Relaxed structures: CdHgZn3S5

Biaxial strain was applied to CdHgZn3S5 in the (0001) plane. Positive strain is tensile. Indices refer to the conventional cell of the ordered crystal (R3m). The atoms and the rest of the lattice relaxed, so that the only stress is the imposed one.

CdHgZn3S5 (R3m), relaxed in WC (SIESTA):
{"group": "R3m", "cell": {"a": 3.928, "c": 48.829}, "sites": [["Cd", "3a", 0, 0, 0.1974], ["Hg", "3a", 0, 0, 0.6045], ["S", "3a", 0, 0, 0.052], ["S", "3a", 0, 0, 0.2488], ["S", "3a", 0, 0, 0.4478], ["S", "3a", 0, 0, 0.6561], ["S", "3a", 0, 0, 0.8433], ["Zn", "3a", 0, 0, 0.0043], ["Zn", "3a", 0, 0, 0.4], ["Zn", "3a", 0, 0, 0.7957]]}

CdHgZn3S5 (R3m), -1.6% biaxial strain in the (0001) plane, relaxed in r2SCAN (VASP):
{"group": "R3m", "cell": {"a": 3.869, "c": 49.621}, "sites": [["Cd", "3a", 0, 0, 0.1978], ["Hg", "3a", 0, 0, 0.6057], ["S", "3a", 0, 0, 0.0516], ["S", "3a", 0, 0, 0.2483], ["S", "3a", 0, 0, 0.4471], ["S", "3a", 0, 0, 0.6562], ["S", "3a", 0, 0, 0.8423], ["Zn", "3a", 0, 0, 0.0047], ["Zn", "3a", 0, 0, 0.4004], ["Zn", "3a", 0, 0, 0.7958]]}

CdHgZn3S5 (R3m), -1.6% biaxial strain in the (0001) plane, relaxed in PBEsol (VASP):
{"group": "R3m", "cell": {"a": 3.846, "c": 49.255}, "sites": [["Cd", "3a", 0, 0, 0.1979], ["Hg", "3a", 0, 0, 0.6055], ["S", "3a", 0, 0, 0.0516], ["S", "3a", 0, 0, 0.2484], ["S", "3a", 0, 0, 0.4472], ["S", "3a", 0, 0, 0.6561], ["S", "3a", 0, 0, 0.8425], ["Zn", "3a", 0, 0, 0.0046], ["Zn", "3a", 0, 0, 0.4003], ["Zn", "3a", 0, 0, 0.7958]]}

CdHgZn3S5 (R3m), -1.6% biaxial strain in the (0001) plane, relaxed in WC (SIESTA):
{"group": "R3m", "cell": {"a": 3.866, "c": 49.464}, "sites": [["Cd", "3a", 0, 0, 0.8021], ["Hg", "3a", 0, 0, 0.3948], ["S", "3a", 0, 0, 0.1572], ["S", "3a", 0, 0, 0.3442], ["S", "3a", 0, 0, 0.5527], ["S", "3a", 0, 0, 0.7516], ["S", "3a", 0, 0, 0.9483], ["Zn", "3a", 0, 0, 0.2041], ["Zn", "3a", 0, 0, 0.5996], ["Zn", "3a", 0, 0, 0.9953]]}

CdHgZn3S5 (R3m), -0.8% biaxial strain in the (0001) plane, relaxed in r2SCAN (VASP):
{"group": "R3m", "cell": {"a": 3.901, "c": 49.329}, "sites": [["Cd", "3a", 0, 0, 0.8024], ["Hg", "3a", 0, 0, 0.3946], ["S", "3a", 0, 0, 0.1574], ["S", "3a", 0, 0, 0.3437], ["S", "3a", 0, 0, 0.5527], ["S", "3a", 0, 0, 0.7515], ["S", "3a", 0, 0, 0.9483], ["Zn", "3a", 0, 0, 0.2043], ["Zn", "3a", 0, 0, 0.5998], ["Zn", "3a", 0, 0, 0.9955]]}

CdHgZn3S5 (R3m), -0.8% biaxial strain in the (0001) plane, relaxed in PBEsol (VASP):
{"group": "R3m", "cell": {"a": 3.877, "c": 48.964}, "sites": [["Cd", "3a", 0, 0, 0.1977], ["Hg", "3a", 0, 0, 0.6052], ["S", "3a", 0, 0, 0.0518], ["S", "3a", 0, 0, 0.2486], ["S", "3a", 0, 0, 0.4474], ["S", "3a", 0, 0, 0.6562], ["S", "3a", 0, 0, 0.8428], ["Zn", "3a", 0, 0, 0.0044], ["Zn", "3a", 0, 0, 0.4002], ["Zn", "3a", 0, 0, 0.7957]]}

CdHgZn3S5 (R3m), -0.8% biaxial strain in the (0001) plane, relaxed in WC (SIESTA):
{"group": "R3m", "cell": {"a": 3.897, "c": 49.146}, "sites": [["Cd", "3a", 0, 0, 0.1976], ["Hg", "3a", 0, 0, 0.6048], ["S", "3a", 0, 0, 0.0518], ["S", "3a", 0, 0, 0.2485], ["S", "3a", 0, 0, 0.4476], ["S", "3a", 0, 0, 0.656], ["S", "3a", 0, 0, 0.8431], ["Zn", "3a", 0, 0, 0.0045], ["Zn", "3a", 0, 0, 0.4002], ["Zn", "3a", 0, 0, 0.7958]]}

CdHgZn3S5 (R3m), +0.8% biaxial strain in the (0001) plane, relaxed in r2SCAN (VASP):
{"group": "R3m", "cell": {"a": 3.964, "c": 48.791}, "sites": [["Cd", "3a", 0, 0, 0.1972], ["Hg", "3a", 0, 0, 0.6047], ["S", "3a", 0, 0, 0.052], ["S", "3a", 0, 0, 0.2488], ["S", "3a", 0, 0, 0.4477], ["S", "3a", 0, 0, 0.6565], ["S", "3a", 0, 0, 0.8431], ["Zn", "3a", 0, 0, 0.0042], ["Zn", "3a", 0, 0, 0.4], ["Zn", "3a", 0, 0, 0.7956]]}

CdHgZn3S5 (R3m), +0.8% biaxial strain in the (0001) plane, relaxed in PBEsol (VASP):
{"group": "R3m", "cell": {"a": 3.94, "c": 48.393}, "sites": [["Cd", "3a", 0, 0, 0.1973], ["Hg", "3a", 0, 0, 0.6045], ["S", "3a", 0, 0, 0.0521], ["S", "3a", 0, 0, 0.2489], ["S", "3a", 0, 0, 0.4478], ["S", "3a", 0, 0, 0.6564], ["S", "3a", 0, 0, 0.8433], ["Zn", "3a", 0, 0, 0.0041], ["Zn", "3a", 0, 0, 0.3999], ["Zn", "3a", 0, 0, 0.7956]]}

CdHgZn3S5 (R3m), +0.8% biaxial strain in the (0001) plane, relaxed in WC (SIESTA):
{"group": "R3m", "cell": {"a": 3.96, "c": 48.521}, "sites": [["Cd", "3a", 0, 0, 0.8028], ["Hg", "3a", 0, 0, 0.3958], ["S", "3a", 0, 0, 0.1564], ["S", "3a", 0, 0, 0.3437], ["S", "3a", 0, 0, 0.552], ["S", "3a", 0, 0, 0.751], ["S", "3a", 0, 0, 0.9478], ["Zn", "3a", 0, 0, 0.2045], ["Zn", "3a", 0, 0, 0.6001], ["Zn", "3a", 0, 0, 0.9959]]}

CdHgZn3S5 (R3m), +1.6% biaxial strain in the (0001) plane, relaxed in r2SCAN (VASP):
{"group": "R3m", "cell": {"a": 3.995, "c": 48.498}, "sites": [["Cd", "3a", 0, 0, 0.197], ["Hg", "3a", 0, 0, 0.6044], ["S", "3a", 0, 0, 0.0522], ["S", "3a", 0, 0, 0.249], ["S", "3a", 0, 0, 0.4479], ["S", "3a", 0, 0, 0.6567], ["S", "3a", 0, 0, 0.8433], ["Zn", "3a", 0, 0, 0.0042], ["Zn", "3a", 0, 0, 0.3999], ["Zn", "3a", 0, 0, 0.7954]]}

CdHgZn3S5 (R3m), +1.6% biaxial strain in the (0001) plane, relaxed in PBEsol (VASP):
{"group": "R3m", "cell": {"a": 3.971, "c": 48.11}, "sites": [["Cd", "3a", 0, 0, 0.1971], ["Hg", "3a", 0, 0, 0.6042], ["S", "3a", 0, 0, 0.0522], ["S", "3a", 0, 0, 0.2491], ["S", "3a", 0, 0, 0.4481], ["S", "3a", 0, 0, 0.6565], ["S", "3a", 0, 0, 0.8436], ["Zn", "3a", 0, 0, 0.0039], ["Zn", "3a", 0, 0, 0.3998], ["Zn", "3a", 0, 0, 0.7955]]}

CdHgZn3S5 (R3m), +1.6% biaxial strain in the (0001) plane, relaxed in WC (SIESTA):
{"group": "R3m", "cell": {"a": 3.991, "c": 48.214}, "sites": [["Cd", "3a", 0, 0, 0.803], ["Hg", "3a", 0, 0, 0.3961], ["S", "3a", 0, 0, 0.1561], ["S", "3a", 0, 0, 0.3436], ["S", "3a", 0, 0, 0.5518], ["S", "3a", 0, 0, 0.7508], ["S", "3a", 0, 0, 0.9476], ["Zn", "3a", 0, 0, 0.2045], ["Zn", "3a", 0, 0, 0.6003], ["Zn", "3a", 0, 0, 0.9961]]}

CdHgZn3S5 (R3m), +1.6% biaxial strain in the (0001) plane, other dimensions held, relaxed in r2SCAN (VASP):
{"group": "R3m", "cell": {"a": 3.995, "c": 49.054}, "sites": [["Cd", "3a", 0, 0, 0.1971], ["Hg", "3a", 0, 0, 0.6045], ["S", "3a", 0, 0, 0.052], ["S", "3a", 0, 0, 0.2489], ["S", "3a", 0, 0, 0.4478], ["S", "3a", 0, 0, 0.6564], ["S", "3a", 0, 0, 0.8432], ["Zn", "3a", 0, 0, 0.0042], ["Zn", "3a", 0, 0, 0.4001], ["Zn", "3a", 0, 0, 0.7957]]}

CdHgZn3S5 (R3m), +1.6% biaxial strain in the (0001) plane, other dimensions held, relaxed in PBEsol (VASP):
{"group": "R3m", "cell": {"a": 3.971, "c": 48.677}, "sites": [["Cd", "3a", 0, 0, 0.1972], ["Hg", "3a", 0, 0, 0.6043], ["S", "3a", 0, 0, 0.052], ["S", "3a", 0, 0, 0.249], ["S", "3a", 0, 0, 0.4479], ["S", "3a", 0, 0, 0.6563], ["S", "3a", 0, 0, 0.8434], ["Zn", "3a", 0, 0, 0.0041], ["Zn", "3a", 0, 0, 0.4], ["Zn", "3a", 0, 0, 0.7957]]}

CdHgZn3S5 (R3m), +1.6% biaxial strain in the (0001) plane, other dimensions held, relaxed in WC (SIESTA):
{"group": "R3m", "cell": {"a": 3.991, "c": 48.833}, "sites": [["Cd", "3a", 0, 0, 0.8028], ["Hg", "3a", 0, 0, 0.396], ["S", "3a", 0, 0, 0.1562], ["S", "3a", 0, 0, 0.3439], ["S", "3a", 0, 0, 0.5519], ["S", "3a", 0, 0, 0.751], ["S", "3a", 0, 0, 0.9479], ["Zn", "3a", 0, 0, 0.2042], ["Zn", "3a", 0, 0, 0.6001], ["Zn", "3a", 0, 0, 0.996]]}
